Monoclinic Ag2ZnSnOTe3 from first principles

Ag2ZnSnOTe3 was modelled from Ag2ZnSnSTe3 (Cm) by replacing S by O.

We optimised the atoms and lattice with plane-wave PBEsol in VASP, keeping the symmetry. For comparison we relaxed it with the machine-learned potential MACE-MPA-0.

Computing times, on virtual CPUs of a shared Intel Xeon server
Method | k-points | One run
PBEsol (VASP) | 7×7×6 | 3.8 min on 2 CPUs
HSE06 (VASP) | 4×4×3 | 9 min on 16 CPUs
MACE-MPA-0 | n/a | under 1 s on 1 CPU
One run is the wall time to compute the 8-atom cell from scratch, at fixed geometry with those k-points, plus any analysis of its bands, orbitals and charges, which differs between methods.

Optical values are for the mean permittivity over polarisations, from direct transitions, broadened by 0.1 eV or more, and lack excitons, local fields and phonons. They have a k-mesh of their own (10×10×10), which can leave them a few per cent off. In tests on known crystals, the index and extinction at 193 nm were typically 0.1 off, and at times 0.6. The density of states is a broadened average over interpolated bands, and can be 20% or more from the value at the Fermi level itself.

The crystal is monoclinic (Cm). Its primitive cell in JSON:
{"lattice_angstrom": [[0.1709, -5.8339, -0.0053], [-5.8364, 0.0272, -0.0053], [2.8061, 2.876, -6.0929]], "species": ["O", "Zn", "Ag", "Ag", "Sn", "Te", "Te", "Te"], "fractional": [[0.1428, 0.1428, 0.28], [0.4325, 0.4325, 0.4381], [0.8093, 0.2, 0.0134], [0.2, 0.8093, 0.0134], [0.0154, 0.0154, 0.4573], [0.5971, 0.5971, 0.1994], [0.8432, 0.3745, 0.7249], [0.3745, 0.8432, 0.7249]]}

At 0 K, MACE-MPA-0 finds no imaginary vibration in a supercell of 64 atoms.

Property | Method and value
Formation energy (eV/atom) | PBEsol gives −0.270, MACE-MPA-0 gives −0.402
Volume per atom (Å³) | PBEsol gives 25.95, MACE-MPA-0 gives 27.24
Reflectance at 589 nm (%) | PBEsol gives 29.9
Refractive index at 589 nm | PBEsol gives 3.00
Extinction coefficient at 193 nm | PBEsol gives 2.08
Bulk modulus (GPa) | MACE-MPA-0 gives 40
Density of states at E_F (states/eV per atom) | PBEsol gives 0.19

It has no band gap in PBEsol.